Relaxed structures: SrCa5Ag6

One point defect at a time was put into SrCa5Ag6: Ca vacancy (site 2 of 3); Sr-on-Ca antisite (site 2 of 3). The perfect cell has 24 atoms. Its lattice was held, and the atoms relaxed.

SrCa5Ag6 (P2/m), relaxed in r2SCAN:
{"group": "P2/m", "cell": {"a": 5.284, "b": 7.385, "c": 8.346, "beta": 108.09}, "sites": [["Ag", "2j", 0.5, 0.2647, 0], ["Ag", "4o", 0.1714, 0.259, 0.3423], ["Ca", "1b", 0, 0.5, 0], ["Ca", "2m", 0.3319, 0, 0.6638], ["Ca", "2n", 0.3341, 0.5, 0.6684], ["Sr", "1a", 0, 0, 0]]}

SrCa5Ag6 (P2/m), relaxed in PBEsol:
{"group": "P2/m", "cell": {"a": 5.221, "b": 7.287, "c": 8.242, "beta": 108.17}, "sites": [["Ag", "2j", 0.5, 0.2647, 0], ["Ag", "4o", 0.1699, 0.2585, 0.3421], ["Ca", "1b", 0, 0.5, 0], ["Ca", "2m", 0.3328, 0, 0.6647], ["Ca", "2n", 0.3347, 0.5, 0.6682], ["Sr", "1a", 0, 0, 0]]}

A neutral Ca vacancy (site 2 of 3) in SrCa5Ag6 (P2/m), 24-atom cell, relaxed in r2SCAN:
23
Lattice="-2.6297 0 7.9544 5.284 7.3851 -0.0421 -5.284 7.3851 0.0421" pbc="T T T"
Sr 0.065 7.385 0.144
Ag -2.71 5.594 0.479
Ag -2.71 9.176 0.479
Ag 0.142 1.906 2.322
Ag 0.142 12.864 2.322
Ca -2.629 3.526 2.572
Ca -2.629 11.244 2.572
Ag -0.089 5.228 2.988
Ca 2.966 7.385 3.013
Ag -0.089 9.542 2.988
Ca -2.839 7.385 3.089
Ag -2.027 5.053 5.24
Ca -0.027 7.385 5.175
Ag -2.027 9.717 5.24
Ag -3.283 2.308 5.256
Ca 0.002 2.606 5.319
Ca 0.002 12.164 5.319
Ag -3.283 12.462 5.256
Ag 0.024 5.17 7.395
Ag 0.024 9.601 7.395
Sr 2.665 7.385 7.589
Ca -2.656 3.766 7.949
Ca -2.656 11.004 7.949

A neutral Ca vacancy (site 2 of 3) in SrCa5Ag6 (P2/m), 24-atom cell, relaxed in PBEsol:
23
Lattice="-2.5932 0 7.85 5.2205 7.2871 -0.0384 -5.2205 7.2871 0.0384" pbc="T T T"
Ca -0.021 3.715 0.016
Ca -0.021 10.859 0.016
Sr 0.042 7.287 0.08
Ag -2.672 5.529 0.469
Ag -2.672 9.045 0.469
Ag 0.128 1.807 2.276
Ag 0.128 12.767 2.276
Ca -2.594 3.492 2.55
Ca -2.594 11.082 2.55
Ag -0.078 5.188 2.946
Ca 2.844 7.287 2.906
Ag -0.078 9.386 2.946
Ca -2.748 7.287 3.048
Ca -0.022 7.287 5.145
Ag -3.255 2.291 5.191
Ca 0.007 2.556 5.242
Ag -1.983 4.977 5.187
Ag -1.983 9.598 5.187
Ca 0.007 12.018 5.242
Ag -3.255 12.283 5.191
Ag 0.037 5.102 7.344
Ag 0.037 9.472 7.344
Sr 2.656 7.287 7.449

A neutral Sr-on-Ca antisite (site 2 of 3) in SrCa5Ag6 (P2/m), 24-atom cell, relaxed in r2SCAN:
24
Lattice="-2.6297 0 7.9544 5.284 7.3851 -0.0421 -5.284 7.3851 0.0421" pbc="T T T"
Sr 0.013 7.385 0.009
Sr 5.27 7.385 -0.033
Ag -2.655 5.393 0.098
Ag -2.655 9.378 0.098
Ag 0.025 1.974 2.639
Ca 2.627 7.385 2.636
Ag 0.025 12.796 2.639
Ca -2.636 3.667 2.66
Ag -0.01 5.453 2.719
Ca -2.618 7.385 2.676
Ag -0.01 9.317 2.719
Ca -2.636 11.104 2.66
Ag -2.568 5.434 5.226
Ag -2.568 9.336 5.226
Ag -2.703 1.95 5.255
Ca 0.007 3.682 5.306
Sr -5.276 7.385 5.315
Ca 0.007 7.385 5.266
Ca 0.007 11.088 5.306
Ag -2.703 12.82 5.255
Ca -2.631 3.711 7.942
Ag 0.022 5.424 7.926
Ag 0.022 9.346 7.926
Ca -2.631 11.059 7.942

A neutral Sr-on-Ca antisite (site 2 of 3) in SrCa5Ag6 (P2/m), 24-atom cell, relaxed in PBEsol:
24
Lattice="-2.5932 0 7.85 5.2205 7.2871 -0.0384 -5.2205 7.2871 0.0384" pbc="T T T"
Sr 0.008 7.287 0.01
Sr 5.21 7.287 -0.035
Ag -2.625 5.323 0.096
Ag -2.625 9.251 0.096
Ag 0.031 1.941 2.601
Ca -2.601 3.616 2.625
Ca -2.589 7.287 2.639
Ca 2.603 7.287 2.598
Ca -2.601 10.958 2.625
Ag 0.031 12.633 2.601
Ag -0.008 5.385 2.687
Ag -0.008 9.189 2.687
Ag -2.672 1.921 5.187
Ca 0.009 3.625 5.236
Ag -2.533 5.364 5.159
Sr -5.21 7.287 5.248
Ca 0.008 7.287 5.204
Ag -2.533 9.21 5.159
Ca 0.009 10.949 5.236
Ag -2.672 12.653 5.187
Ca -2.595 3.663 7.839
Ag 0.027 5.354 7.819
Ag 0.027 9.221 7.819
Ca -2.595 10.911 7.839
